Relaxed structures: InGa5As6

The amount of Sn in InGa5As6 was varied, by putting it in place of one As atom (site 3 of 6) in cells of 48, 24 and 12 atoms. In each cell the atoms and the lattice relaxed.

Sn substituting for As (site 3 of 6) in InGa5As6 (Pm), 4.17% Sn, relaxed in PBEsol:
48
Lattice="-7.0557 -8.0677 0.0053 -7.0557 8.0677 0.0053 7.0632 0 -10.0089" pbc="T T T"
Ga -3.56 -2.041 -9.964
Ga -3.56 2.041 -9.964
As -1.149 -6.03 -9.364
As -1.149 6.03 -9.364
As -1.177 -2.016 -9.302
As -1.177 2.016 -9.302
As 2.331 0 -9.185
As 2.343 -4.011 -9.133
As -4.702 0 -9.143
As 2.343 4.011 -9.133
In -1.055 -6.047 -6.772
In -1.055 6.047 -6.772
Ga -4.684 -4.081 -6.653
In -1.203 -2.054 -6.687
Ga -4.679 0 -6.668
Ga 2.252 0 -6.731
In -1.203 2.054 -6.687
Ga -4.684 4.081 -6.653
As -5.718 -2.036 -5.798
As 1.222 -2.018 -5.795
As -5.718 2.036 -5.798
As 1.222 2.018 -5.795
As -2.444 -4.104 -5.716
Sn -9.55 0 -5.677
As -2.443 0 -5.716
As -2.444 4.104 -5.716
Ga -5.855 -6.052 -3.333
Ga -2.367 -4.052 -3.258
Ga -5.857 -2.006 -3.345
Ga -2.368 0 -3.262
Ga -5.857 2.006 -3.345
Ga -2.367 4.052 -3.258
Ga -5.855 6.052 -3.333
Ga -9.432 0 -3.14
As -7.035 -4.022 -2.551
As -7.035 4.022 -2.551
As -3.545 -2.022 -2.461
As -7.036 0 -2.51
As 0.016 0 -2.545
As -3.545 2.022 -2.461
As -10.618 -2.03 -2.391
As -10.618 2.03 -2.391
Ga -7.022 -4.008 -0.089
Ga -7.032 0 -0.066
Ga 0.034 0 -0.083
Ga -7.022 4.008 -0.089
Ga -3.549 -2.015 -0.002
Ga -3.549 2.015 -0.002

Sn substituting for As (site 3 of 6) in InGa5As6 (Pm), 8.33% Sn, spin-polarized, relaxed in PBEsol:
24
Lattice="0 8.0412 0 7.091 4.0206 -0.0174 0.0248 -4.0206 -10.0987" pbc="T T T"
Ga 3.532 -1.993 -10.081
Ga 3.532 1.993 -10.081
As 5.94 2.03 -9.469
As 5.94 6.011 -9.469
As 2.342 0 -9.239
As 2.379 4.021 -9.234
In 5.993 2.029 -6.869
In 5.993 6.012 -6.869
Ga 2.288 0 -6.799
Ga 2.396 4.021 -6.74
As 1.294 2.015 -5.849
As 4.658 4.021 -5.788
As 1.294 6.026 -5.849
Sn 4.593 8.041 -5.704
Ga 1.217 2.004 -3.376
Ga 1.217 6.037 -3.376
Ga 4.722 4.021 -3.298
Ga 4.72 8.041 -3.156
As 0.021 0 -2.565
As 0.042 4.021 -2.565
As 3.518 2.029 -2.435
As 3.518 6.012 -2.435
Ga 0.033 0 -0.081
Ga 0.052 4.021 -0.13

Sn substituting for As (site 3 of 6) in InGa5As6 (Pm), 16.7% Sn, relaxed in PBEsol:
12
Lattice="0 4.0089 0 -7.1093 0 0.014 -0.0196 0 10.2586" pbc="T T T"
Ga -3.61 2.004 0.052
As -1.174 2.004 0.605
As -4.79 0 0.897
In -1.059 2.004 3.196
Ga -4.826 0 3.36
As -5.826 2.004 4.348
Sn -2.505 0 4.481
Ga -5.904 2.004 6.852
Ga -2.399 0 7.07
As -7.091 0 7.675
As -3.615 2.004 7.854
Ga -7.074 0 10.129
